Relaxed structures: K2NaAg3C6N6

In K2NaAg3C6N6, one C atom in 12 was replaced by B or Si. All runs used one cell of 36 atoms, in which the atoms and the lattice relaxed.

K2NaAg3C6N6 (P-31m), relaxed in HSE06 (our DFT code):
{"group": "P-31m", "cell": {"a": 7.215, "c": 8.556}, "sites": [["Ag", "3g", 0, 0.5, 0.5], ["C", "6k", 0, 0.3674, 0.2877], ["K", "2c", "1/3", "2/3", 0], ["N", "6k", 0, 0.2972, 0.1658], ["Na", "1a", 0, 0, 0]]}

K2NaAg3C6N6 (P-31m), relaxed in SG4 (VASP):
{"group": "P-31m", "cell": {"a": 6.998, "c": 8.623}, "sites": [["Ag", "3g", 0, 0.5, 0.5], ["C", "6k", 0, 0.3685, 0.2921], ["K", "2c", "1/3", "2/3", 0], ["N", "6k", 0, 0.2983, 0.1688], ["Na", "1a", 0, 0, 0]]}

B substituting for C in K2NaAg3C6N6 (P-31m), 1 in 12, spin-polarized, relaxed in HSE06 (our DFT code):
36
Lattice="7.2341 0 0.1101 -3.6171 6.1961 -0.0551 0.2665 0 17.0391" pbc="T T T"
K -0.168 4.272 0.04
K 3.449 1.924 0.095
Na 7.186 0 0.233
N 6 1.841 1.509
N 2.383 4.355 1.454
N 2.018 0 1.644
C -1.438 2.551 2.29
C 2.179 3.646 2.345
B 2.282 0 2.886
Ag 1.859 2.349 3.931
Ag -1.758 3.847 3.876
Ag 3.365 0 4.725
C 1.59 1.865 5.912
C -2.027 4.331 5.857
C 4.782 0 6.29
N -2.195 4.408 7.001
N 1.422 1.788 7.056
N 5.488 0 7.209
K 0.311 4.08 8.508
Na 0.279 0 8.589
K 3.928 2.116 8.563
N 2.438 0 9.911
N -0.808 1.86 9.917
N 2.809 4.336 9.972
C 2.923 0 10.963
C -1.084 2.269 10.967
C 2.533 3.927 11.022
Ag 3.853 0 12.795
Ag 2.015 3.14 12.847
Ag 5.632 3.056 12.902
C 4.797 0 14.617
C 1.487 2.304 14.647
C 5.105 3.892 14.702
N 5.292 0 15.664
N 1.214 1.856 15.679
N 4.831 4.34 15.734

B substituting for C in K2NaAg3C6N6 (P-31m), 1 in 12, spin-polarized, relaxed in PBEsol (our DFT code):
36
Lattice="6.9367 0 0.1264 -3.4683 5.9741 -0.0632 0.2974 0 17.1237" pbc="T T T"
K -0.166 4.118 0.043
K 3.302 1.856 0.106
Na 6.887 0 0.231
N 5.743 1.774 1.516
N 2.275 4.2 1.453
N 1.925 0 1.686
C 5.549 2.454 2.447
C 2.081 3.521 2.384
B 2.168 0 2.947
Ag -1.671 3.708 3.894
Ag 1.797 2.267 3.958
Ag 3.187 0 4.806
C 1.558 1.804 5.915
C -1.91 4.17 5.852
C 4.589 0 6.324
N -2.075 4.237 7.009
N 1.394 1.737 7.073
N 5.303 0 7.251
K 0.323 3.936 8.548
Na 0.314 0 8.625
K 3.791 2.038 8.612
N 2.384 0 9.993
N -0.753 1.79 9.973
N 2.715 4.184 10.037
C -1.031 2.167 11.046
C 2.867 0 11.059
C 2.437 3.807 11.109
Ag 3.785 0 12.856
Ag 1.929 3.075 12.916
Ag 5.398 2.899 12.979
C 4.67 0 14.667
C 1.45 2.252 14.694
C 4.918 3.722 14.757
N 5.133 0 15.74
N 1.207 1.804 15.746
N 4.675 4.171 15.809

B substituting for C in K2NaAg3C6N6 (P-31m), 1 in 12, spin-polarized, relaxed in r2SCAN (our DFT code):
36
Lattice="6.9463 0 0.0883 -3.4732 5.9241 -0.0442 0.2006 0 17.2979" pbc="T T T"
K -0.154 4.058 0.03
K 3.32 1.866 0.074
Na 6.896 0 0.166
N 5.776 1.754 1.519
N 2.303 4.17 1.474
N 1.908 0 1.628
C 2.097 3.537 2.426
C 5.57 2.387 2.47
B 2.174 0 2.876
Ag -1.721 3.557 4.032
Ag 1.752 2.368 4.076
Ag 3.287 0 4.664
C 1.456 1.842 6.025
C -2.017 4.082 5.981
C 4.616 0 6.29
N -2.16 4.221 7.126
N 1.314 1.703 7.17
N 5.246 0 7.267
K 0.263 3.922 8.639
Na 0.248 0 8.714
K 3.736 2.002 8.683
N 2.297 0 10.102
N -0.805 1.764 10.093
N 2.668 4.16 10.137
C 2.759 0 11.17
C -1.07 2.158 11.154
C 2.403 3.766 11.198
Ag 3.663 0 13.003
Ag 1.895 2.999 13.023
Ag 5.369 2.925 13.067
C 4.586 0 14.824
C 1.378 2.192 14.827
C 4.851 3.732 14.871
N 5.072 0 15.88
N 1.109 1.773 15.877
N 4.582 4.151 15.921

B substituting for C in K2NaAg3C6N6 (P-31m), 1 in 12, spin-polarized, relaxed in r2SCAN+rVV10 (our DFT code) (doubtful: it relaxed to a cell whose proportions differ from the given one's by over 8%):
36
Lattice="6.7556 0 0.1063 -3.3778 5.7473 -0.0532 0.2339 0 17.4414" pbc="T T T"
K -0.184 3.927 0.03
K 3.194 1.821 0.083
Na 6.678 0 0.168
N 5.578 1.681 1.545
N 2.2 4.066 1.492
N 1.804 0 1.661
C 5.382 2.269 2.527
C 2.005 3.479 2.474
B 2.114 0 2.899
Ag -1.688 3.388 4.1
Ag 1.69 2.359 4.153
Ag 3.297 0 4.638
C -1.941 3.93 6.044
C 1.437 1.817 6.097
C 4.588 0 6.29
N 1.328 1.655 7.243
N -2.05 4.093 7.19
N 5.167 0 7.299
K 0.306 3.82 8.711
Na 0.29 0 8.777
K 3.684 1.927 8.764
N 2.26 0 10.213
N -0.737 1.702 10.183
N 2.641 4.045 10.236
C 2.695 0 11.292
C -0.993 2.086 11.251
C 2.385 3.661 11.304
Ag 3.569 0 13.136
Ag -1.497 2.846 13.076
Ag 1.881 2.901 13.13
C 1.358 2.111 14.937
C 4.483 0 14.959
C 4.736 3.636 14.99
N 4.959 0 16.02
N 1.089 1.713 15.995
N 4.466 4.035 16.048

Si substituting for C in K2NaAg3C6N6 (P-31m), 1 in 12, relaxed in HSE06 (our DFT code):
36
Lattice="7.1525 0 0.0944 -3.5762 6.2339 -0.0472 0.2405 0 17.4595" pbc="T T T"
N 2.029 0 1.246
N 5.88 1.899 1.507
N 2.304 4.335 1.46
C 2.148 3.862 2.505
C 5.724 2.372 2.552
Si 2.364 0 2.771
Ag 1.865 2.982 4.338
Ag -1.712 3.252 4.291
Ag 3.313 0 4.945
C 1.562 2.238 6.231
C -2.014 3.996 6.184
C 4.679 0 6.54
N 1.4 1.859 7.315
N -2.176 4.374 7.268
N 5.388 0 7.454
Na 0.302 0 8.804
K 0.292 4.129 8.813
K 3.868 2.105 8.86
N 2.413 0 10.208
N -0.772 1.85 10.181
N 2.804 4.384 10.229
C -1.053 2.264 11.227
C 2.877 0 11.27
C 2.523 3.97 11.274
Ag 3.778 0 13.116
Ag 5.562 3.067 13.134
Ag 1.986 3.167 13.087
C 4.715 0 14.943
C 1.42 2.327 14.872
C 4.997 3.907 14.919
N 1.117 1.889 15.9
N 4.693 4.345 15.948
N 5.218 0 15.987
K 0.06 4.201 17.334
K 3.637 2.033 17.381
Na 7.328 0 17.498

Si substituting for C in K2NaAg3C6N6 (P-31m), 1 in 12, relaxed in PBEsol (our DFT code):
36
Lattice="6.8641 0 0.096 -3.432 5.9495 -0.048 0.2316 0 17.5105" pbc="T T T"
Na 6.774 0 0.093
N 1.952 0 1.326
N 5.641 1.81 1.533
N 2.209 4.14 1.485
C 5.491 2.368 2.549
C 2.059 3.582 2.501
Si 2.246 0 2.879
Ag 1.825 2.552 4.228
Ag -1.607 3.397 4.18
Ag 2.954 0 5.131
C -1.908 3.961 6.113
C 1.524 1.989 6.161
C 4.465 0 6.55
N -2.083 4.193 7.248
N 1.349 1.757 7.296
N 5.219 0 7.443
Na 0.301 0 8.843
K 0.301 3.931 8.808
K 3.733 2.019 8.856
N 2.346 0 10.241
N -0.743 1.774 10.232
N 2.689 4.175 10.28
C 2.803 0 11.319
C -1.021 2.165 11.299
C 2.411 3.785 11.347
Ag 3.676 0 13.137
Ag 1.888 3.031 13.142
Ag 5.32 2.919 13.19
C 1.358 2.218 14.911
C 4.545 0 14.955
C 4.79 3.731 14.959
N 5.007 0 16.03
N 1.075 1.79 15.961
N 4.507 4.159 16.009
K 0.062 4.016 17.407
K 3.494 1.933 17.455

Si substituting for C in K2NaAg3C6N6 (P-31m), 1 in 12, relaxed in r2SCAN (our DFT code):
36
Lattice="6.8524 0 0.1192 -3.4262 5.9749 -0.0596 0.2885 0 17.649" pbc="T T T"
N 1.919 0 1.304
N 2.202 4.18 1.5
N 5.628 1.795 1.56
C 5.483 2.27 2.61
C 2.057 3.705 2.551
Si 2.248 0 2.838
Ag -1.623 3.17 4.311
Ag 1.803 2.805 4.371
Ag 3.14 0 5.014
C -1.907 3.86 6.22
C 1.519 2.115 6.28
C 4.54 0 6.576
N -2.049 4.215 7.319
N 1.377 1.76 7.379
N 5.231 0 7.511
Na 0.341 0 8.894
K 0.33 3.962 8.896
K 3.756 2.012 8.955
N -0.694 1.757 10.31
N 2.345 0 10.352
N 2.732 4.218 10.37
C 2.787 0 11.428
C -0.96 2.162 11.368
C 2.466 3.813 11.427
Ag -1.476 2.954 13.179
Ag 1.95 3.021 13.239
Ag 3.662 0 13.276
C 1.406 2.196 15.027
C 4.57 0 15.106
C 4.833 3.779 15.086
N 1.113 1.774 16.069
N 4.54 4.201 16.129
N 5.047 0 16.166
K 0.11 4.009 17.527
K 3.537 1.966 17.587
Na 7.035 0 17.735

Si substituting for C in K2NaAg3C6N6 (P-31m), 1 in 12, relaxed in SG4 (VASP):
36
Lattice="7.0412 0 0.0677 -3.5206 6.0643 -0.0339 0.1722 0 17.4222" pbc="T T T"
Na 6.976 0 0.072
N 2.025 0 1.311
N 5.813 1.861 1.514
N 2.293 4.203 1.48
C -1.392 2.461 2.438
C 2.129 3.603 2.472
Si 2.298 0 2.87
Ag -1.646 3.556 4.124
Ag 1.875 2.508 4.158
Ag 2.953 0 5.154
C 1.541 1.979 6.103
C -1.979 4.085 6.069
C 4.507 0 6.528
N 1.338 1.787 7.242
N -2.183 4.277 7.208
N 5.296 0 7.392
Na 0.249 0 8.802
K 3.777 2.068 8.799
K 0.257 3.997 8.766
N 2.359 0 10.175
N -0.816 1.811 10.185
N 2.705 4.254 10.219
C 2.846 0 11.241
C -1.11 2.197 11.251
C 2.411 3.868 11.285
Ag 3.754 0 13.042
Ag 5.391 2.944 13.11
Ag 1.87 3.12 13.076
C 1.338 2.289 14.835
C 4.629 0 14.857
C 4.859 3.775 14.869
N 5.094 0 15.93
N 1.055 1.841 15.879
N 4.576 4.223 15.913
K 0.016 4.107 17.326
K 3.537 1.957 17.36
